Relaxed structures: YGa6

Films of YGa6 with (101) faces were cut to different thicknesses. Each has the bulk's composition, and bare surfaces. The in-plane lattice was held at the bulk's, and all atoms relaxed.

YGa6 (P4/nbm), relaxed in PBEsol:
{"group": "P4/nbm", "origin": 2, "cell": {"a": 5.863, "c": 7.507}, "sites": [["Ga", "4g", 0.25, 0.25, 0.1612], ["Ga", "8m", 0.0708, 0.5708, 0.3518], ["Y", "2c", 0.25, 0.75, 0]]}

The (101) surface of YGa6 (P4/nbm), 4.6 Å film, relaxed in PBEsol:
14
Lattice="9.5256 0 0 0 5.863 0 0 0 16.9051" pbc="T T F"
Ga 4.824 0 6.195
Ga 3.141 1.691 6.882
Ga 3.141 4.17 6.88
Y 5.931 2.931 7.461
Ga 6.829 5.862 7.494
Ga 8.632 1.668 8.129
Ga 8.631 4.192 8.135
Ga 1.399 1.263 8.776
Ga 1.4 4.602 8.77
Y 4.1 0.001 9.444
Ga 3.202 2.933 9.411
Ga 6.89 1.24 10.023
Ga 6.89 4.625 10.025
Ga 5.207 2.931 10.71

The (101) surface of YGa6 (P4/nbm), 4.6 Å film, relaxed in r2SCAN:
14
Lattice="9.569 0 0 0 5.9246 0 0 0 16.9051" pbc="T T F"
Ga 4.842 0.004 6.27
Ga 3.15 1.732 6.839
Ga 3.152 4.201 6.839
Y 5.958 2.961 7.431
Ga 6.891 0 7.5
Ga 8.66 1.7 8.197
Ga 8.66 4.223 8.194
Ga 1.416 1.262 8.709
Ga 1.417 4.663 8.711
Ga 3.186 2.963 9.405
Y 4.119 0.001 9.474
Ga 6.927 1.23 10.066
Ga 6.924 4.686 10.066
Ga 5.234 2.958 10.635

The (101) surface of YGa6 (P4/nbm), 9.2 Å film, relaxed in PBEsol:
28
Lattice="9.5256 0 0 0 5.863 0 0 0 21.5257" pbc="T T F"
Ga 4.557 5.301 6.415
Ga 2.255 4.019 6.711
Ga 3.12 1.459 6.894
Ga 8.797 4.205 7.482
Y 5.837 2.815 7.584
Ga 6.734 5.783 7.66
Ga 8.609 1.716 8.115
Ga 1.204 0.401 8.306
Ga 3.15 2.882 9.027
Ga 0.799 3.657 9.481
Y 4.11 5.812 9.57
Ga 7.093 4.307 9.881
Ga 6.88 1.205 10.203
Ga 5.015 2.867 10.643
Ga 1.407 0.065 10.883
Ga 9.069 1.726 11.322
Ga 8.855 4.487 11.645
Y 2.313 2.983 11.956
Ga 5.623 5.137 12.045
Ga 3.272 0.049 12.499
Ga 5.219 2.53 13.219
Ga 7.339 1.216 13.411
Y 0.585 0.116 13.941
Ga 9.214 3.012 13.866
Ga 7.152 4.59 14.044
Ga 3.302 1.473 14.631
Ga 4.168 4.776 14.814
Ga 1.865 3.493 15.111

The (101) surface of YGa6 (P4/nbm), 11.6 Å film, relaxed in PBEsol:
35
Lattice="9.5256 0 0 0 5.863 0 0 0 23.8359" pbc="T T F"
Ga 2.907 2.048 6.317
Ga 4.726 0.33 6.585
Ga 3.082 4.46 7.093
Y 5.87 3.002 7.645
Ga 6.817 0.064 7.804
Ga 1.501 0.755 8.051
Ga 8.62 4.191 8.063
Ga 8.671 1.677 8.223
Ga 3.13 2.652 8.975
Ga 1.27 4.268 9.223
Y 4.154 5.802 9.738
Ga 6.856 4.515 10.109
Ga 6.829 1.189 10.467
Ga 4.992 2.867 10.536
Ga 9.194 1.964 10.848
Ga 1.472 0.244 11.013
Ga 8.938 4.691 11.421
Y 2.309 3.097 11.918
Ga 5.206 4.691 12.415
Ga 3.147 0.244 12.823
Ga 4.95 1.964 12.988
Ga 9.153 2.867 13.3
Ga 7.315 1.189 13.369
Ga 7.288 4.515 13.727
Y 0.465 5.802 14.098
Ga 3.349 4.268 14.613
Ga 1.489 2.652 14.861
Ga 5.473 1.677 15.613
Ga 3.118 0.755 15.785
Ga 5.524 4.191 15.773
Ga 7.328 0.064 16.032
Y 8.275 3.002 16.191
Ga 1.537 4.46 16.743
Ga 9.418 0.33 17.251
Ga 1.711 2.048 17.519

The (101) surface of YGa6 (P4/nbm), 11.6 Å film, relaxed in r2SCAN:
35
Lattice="9.569 0 0 0 5.9246 0 0 0 23.8359" pbc="T T F"
Ga 3.041 2.059 6.332
Ga 4.833 0.328 6.624
Ga 3.225 4.485 7.042
Y 5.967 3.037 7.621
Ga 6.982 0.036 7.703
Ga 1.536 0.906 8.036
Ga 8.736 1.698 8.243
Ga 8.701 4.191 8.18
Ga 3.187 2.744 8.983
Ga 1.398 4.455 9.078
Y 4.199 5.891 9.76
Ga 6.882 4.659 10.166
Ga 6.877 1.227 10.38
Ga 5.082 2.921 10.502
Ga 9.214 1.85 10.948
Ga 1.464 0.192 11.037
Ga 9.085 4.525 11.27
Y 2.32 3.1 11.918
Ga 5.123 4.525 12.566
Ga 3.175 0.192 12.799
Ga 4.995 1.85 12.888
Ga 9.127 2.921 13.334
Ga 7.332 1.227 13.456
Ga 7.327 4.659 13.67
Y 0.441 5.891 14.076
Ga 3.242 4.455 14.758
Ga 1.453 2.744 14.853
Ga 5.473 1.698 15.593
Ga 5.508 4.191 15.655
Ga 3.104 0.906 15.8
Ga 7.227 0.036 16.133
Y 8.241 3.037 16.215
Ga 1.415 4.485 16.794
Ga 9.376 0.328 17.211
Ga 1.599 2.059 17.504
